NaLiY2Se4 (Cm)

This crystal was modelled from NaLiY2S4 (C2/m; itself made from LiYS2 by substitution) by rearranging the Li and Y atoms into a pattern of space group Cm, then replacing S by Se.

r2SCAN: meta-GGA DFT (VASP), gave the structure
HSE06@PBE: hybrid DFT (GPAW), at the r2SCAN geometry
PBEsol: plane-wave DFT (GPAW), relaxed for itself
SevenNet-l3i5: machine-learned potential, relaxed for itself

Computing times, on virtual CPUs of a shared Intel Xeon server
Method | k-points | One run
r2SCAN (VASP) | 7×7×4 | not given
r2SCAN (GPAW) | 7×7×4 | 3.7 min on 8 CPUs
PBEsol (GPAW) | 7×7×4 | 4.3 min on 4 CPUs
mBJ (VASP) | 7×7×4 | not given
HSE06@PBE (GPAW) | 4×4×2 | 4.7 min on 2 CPUs
SevenNet-l3i5 | n/a | under 1 s on 1 CPU
One run is the wall time to compute the 8-atom cell from scratch, at fixed geometry with those k-points, plus any analysis of its bands, orbitals and charges, which differs between methods.

The crystal is monoclinic, Cm (No. 8), with a = 13.531 Å, b = 4.106 Å, c = 7.113 Å, β = 101.0°. Its sites are Y 2a (0.0013, 0, 0.512), 2a (0.2489, 0, 0.237); Na 2a (1/2, 0, 0.991); Se 2a (0.6280, 0, 0.381), 2a (0.3767, 0, 0.609), 2a (0.1326, 0, 0.867), 2a (0.8721, 0, 0.136); Li 2a (0.7403, 0, 0.766). Na has 6 Se at 2.91 to 2.99 Å; Li has 6 Se at 2.69 to 3.11 Å; Y has 6 Se at 2.80 to 2.94 Å.

At 0 K, SevenNet-l3i5 finds no imaginary vibration in a supercell of 64 atoms.

Band gap (eV): r2SCAN gives 1.79, HSE06@PBE gives 2.33, PBEsol gives 1.22
Formation energy (eV/atom): r2SCAN gives −1.962, PBEsol gives −1.690, SevenNet-l3i5 gives −1.675
Volume per atom (Å³): r2SCAN gives 24.25, PBEsol gives 23.44, SevenNet-l3i5 gives 24.70
Bulk modulus (GPa): SevenNet-l3i5 gives 39
Harmonic-mean electron mass (m_e): r2SCAN gives 0.467, PBEsol gives 0.425
Harmonic-mean hole mass (m_e): r2SCAN gives 0.47, PBEsol gives 0.38

In r2SCAN the gap is indirect; the valence edge is mainly Se p; the conduction edge is mainly Y d.